Relaxed structures: PtAl2

A uniaxial stress strained PtAl2 along [001]. Positive strain is tensile. The atoms and the rest of the lattice relaxed, so that the only stress is the imposed one.

PtAl2 (Fm-3m), -1.2% uniaxial strain along [001], relaxed in r2SCAN (our DFT code):
{"group": "I4/mmm", "cell": {"a": 4.194, "c": 5.834}, "sites": [["Al", "4d", 0, 0.5, 0.25], ["Pt", "2a", 0, 0, 0]]}

PtAl2 (Fm-3m), -1.2% uniaxial strain along [001], relaxed in PBEsol (our DFT code):
{"group": "I4/mmm", "cell": {"a": 4.189, "c": 5.826}, "sites": [["Al", "4d", 0, 0.5, 0.25], ["Pt", "2a", 0, 0, 0]]}

PtAl2 (Fm-3m), -1.2% uniaxial strain along [001], relaxed in LDA (VASP):
{"group": "I4/mmm", "cell": {"a": 4.167, "c": 5.796}, "sites": [["Al", "4d", 0, 0.5, 0.25], ["Pt", "2a", 0, 0, 0]]}

PtAl2 (Fm-3m), -1.2% uniaxial strain along [001], relaxed in OFR2 (VASP):
{"group": "I4/mmm", "cell": {"a": 4.183, "c": 5.818}, "sites": [["Al", "4d", 0, 0.5, 0.25], ["Pt", "2a", 0, 0, 0]]}

PtAl2 (Fm-3m), -1.2% uniaxial strain along [001], relaxed in LAK (VASP):
{"group": "I4/mmm", "cell": {"a": 4.207, "c": 5.852}, "sites": [["Al", "4d", 0, 0.5, 0.25], ["Pt", "2a", 0, 0, 0]]}

PtAl2 (Fm-3m), -1.2% uniaxial strain along [001], relaxed in HSE06 (our DFT code):
{"group": "I4/mmm", "cell": {"a": 4.191, "c": 5.833}, "sites": [["Al", "4d", 0, 0.5, 0.25], ["Pt", "2a", 0, 0, 0]]}

PtAl2 (Fm-3m), -1.2% uniaxial strain along [001], relaxed in HSE12s (our DFT code):
{"group": "I4/mmm", "cell": {"a": 4.186, "c": 5.825}, "sites": [["Al", "4d", 0, 0.5, 0.25], ["Pt", "2a", 0, 0, 0]]}

PtAl2 (Fm-3m), -2.4% uniaxial strain along [001], relaxed in r2SCAN (our DFT code):
{"group": "I4/mmm", "cell": {"a": 4.214, "c": 5.763}, "sites": [["Al", "4d", 0, 0.5, 0.25], ["Pt", "2a", 0, 0, 0]]}

PtAl2 (Fm-3m), -2.4% uniaxial strain along [001], relaxed in PBEsol (our DFT code):
{"group": "I4/mmm", "cell": {"a": 4.208, "c": 5.755}, "sites": [["Al", "4d", 0, 0.5, 0.25], ["Pt", "2a", 0, 0, 0]]}

PtAl2 (Fm-3m), -2.4% uniaxial strain along [001], relaxed in LDA (VASP):
{"group": "I4/mmm", "cell": {"a": 4.187, "c": 5.726}, "sites": [["Al", "4d", 0, 0.5, 0.25], ["Pt", "2a", 0, 0, 0]]}

PtAl2 (Fm-3m), -2.4% uniaxial strain along [001], relaxed in OFR2 (VASP):
{"group": "I4/mmm", "cell": {"a": 4.203, "c": 5.747}, "sites": [["Al", "4d", 0, 0.5, 0.25], ["Pt", "2a", 0, 0, 0]]}

PtAl2 (Fm-3m), -2.4% uniaxial strain along [001], relaxed in LAK (VASP):
{"group": "I4/mmm", "cell": {"a": 4.226, "c": 5.781}, "sites": [["Al", "4d", 0, 0.5, 0.25], ["Pt", "2a", 0, 0, 0]]}

PtAl2 (Fm-3m), -2.4% uniaxial strain along [001], relaxed in HSE06 (our DFT code):
{"group": "I4/mmm", "cell": {"a": 4.209, "c": 5.762}, "sites": [["Al", "4d", 0, 0.5, 0.25], ["Pt", "2a", 0, 0, 0]]}

PtAl2 (Fm-3m), -2.4% uniaxial strain along [001], relaxed in HSE12s (our DFT code):
{"group": "I4/mmm", "cell": {"a": 4.203, "c": 5.754}, "sites": [["Al", "4d", 0, 0.5, 0.25], ["Pt", "2a", 0, 0, 0]]}

PtAl2 (Fm-3m), -3.6% uniaxial strain along [001], relaxed in r2SCAN (our DFT code):
{"group": "I4/mmm", "cell": {"a": 4.233, "c": 5.692}, "sites": [["Al", "4d", 0, 0.5, 0.25], ["Pt", "2a", 0, 0, 0]]}

PtAl2 (Fm-3m), -3.6% uniaxial strain along [001], relaxed in PBEsol (our DFT code):
{"group": "I4/mmm", "cell": {"a": 4.227, "c": 5.685}, "sites": [["Al", "4d", 0, 0.5, 0.25], ["Pt", "2a", 0, 0, 0]]}

PtAl2 (Fm-3m), -3.6% uniaxial strain along [001], relaxed in LDA (VASP):
{"group": "I4/mmm", "cell": {"a": 4.206, "c": 5.655}, "sites": [["Al", "4d", 0, 0.5, 0.25], ["Pt", "2a", 0, 0, 0]]}

PtAl2 (Fm-3m), -3.6% uniaxial strain along [001], relaxed in OFR2 (VASP):
{"group": "I4/mmm", "cell": {"a": 4.222, "c": 5.677}, "sites": [["Al", "4d", 0, 0.5, 0.25], ["Pt", "2a", 0, 0, 0]]}

PtAl2 (Fm-3m), -3.6% uniaxial strain along [001], relaxed in LAK (VASP):
{"group": "I4/mmm", "cell": {"a": 4.246, "c": 5.709}, "sites": [["Al", "4d", 0, 0.5, 0.25], ["Pt", "2a", 0, 0, 0]]}

PtAl2 (Fm-3m), -3.6% uniaxial strain along [001], relaxed in HSE06 (our DFT code):
{"group": "I4/mmm", "cell": {"a": 4.228, "c": 5.691}, "sites": [["Al", "4d", 0, 0.5, 0.25], ["Pt", "2a", 0, 0, 0]]}

PtAl2 (Fm-3m), -3.6% uniaxial strain along [001], relaxed in HSE12s (our DFT code):
{"group": "I4/mmm", "cell": {"a": 4.222, "c": 5.683}, "sites": [["Al", "4d", 0, 0.5, 0.25], ["Pt", "2a", 0, 0, 0]]}

PtAl2 (Fm-3m), -3.6% uniaxial strain along [001], other dimensions held, relaxed in r2SCAN (our DFT code):
{"group": "I4/mmm", "cell": {"a": 4.175, "c": 5.692}, "sites": [["Al", "4d", 0, 0.5, 0.25], ["Pt", "2a", 0, 0, 0]]}

PtAl2 (Fm-3m), -3.6% uniaxial strain along [001], other dimensions held, relaxed in PBEsol (our DFT code):
{"group": "I4/mmm", "cell": {"a": 4.17, "c": 5.685}, "sites": [["Al", "4d", 0, 0.5, 0.25], ["Pt", "2a", 0, 0, 0]]}

PtAl2 (Fm-3m), -3.6% uniaxial strain along [001], other dimensions held, relaxed in LDA (VASP):
{"group": "I4/mmm", "cell": {"a": 4.148, "c": 5.655}, "sites": [["Al", "4d", 0, 0.5, 0.25], ["Pt", "2a", 0, 0, 0]]}

PtAl2 (Fm-3m), -3.6% uniaxial strain along [001], other dimensions held, relaxed in OFR2 (VASP):
{"group": "I4/mmm", "cell": {"a": 4.164, "c": 5.677}, "sites": [["Al", "4d", 0, 0.5, 0.25], ["Pt", "2a", 0, 0, 0]]}

PtAl2 (Fm-3m), -3.6% uniaxial strain along [001], other dimensions held, relaxed in LAK (VASP):
{"group": "I4/mmm", "cell": {"a": 4.188, "c": 5.709}, "sites": [["Al", "4d", 0, 0.5, 0.25], ["Pt", "2a", 0, 0, 0]]}

PtAl2 (Fm-3m), -3.6% uniaxial strain along [001], other dimensions held, relaxed in HSE06 (our DFT code):
{"group": "I4/mmm", "cell": {"a": 4.174, "c": 5.691}, "sites": [["Al", "4d", 0, 0.5, 0.25], ["Pt", "2a", 0, 0, 0]]}

PtAl2 (Fm-3m), -3.6% uniaxial strain along [001], other dimensions held, relaxed in HSE12s (our DFT code):
{"group": "I4/mmm", "cell": {"a": 4.169, "c": 5.683}, "sites": [["Al", "4d", 0, 0.5, 0.25], ["Pt", "2a", 0, 0, 0]]}
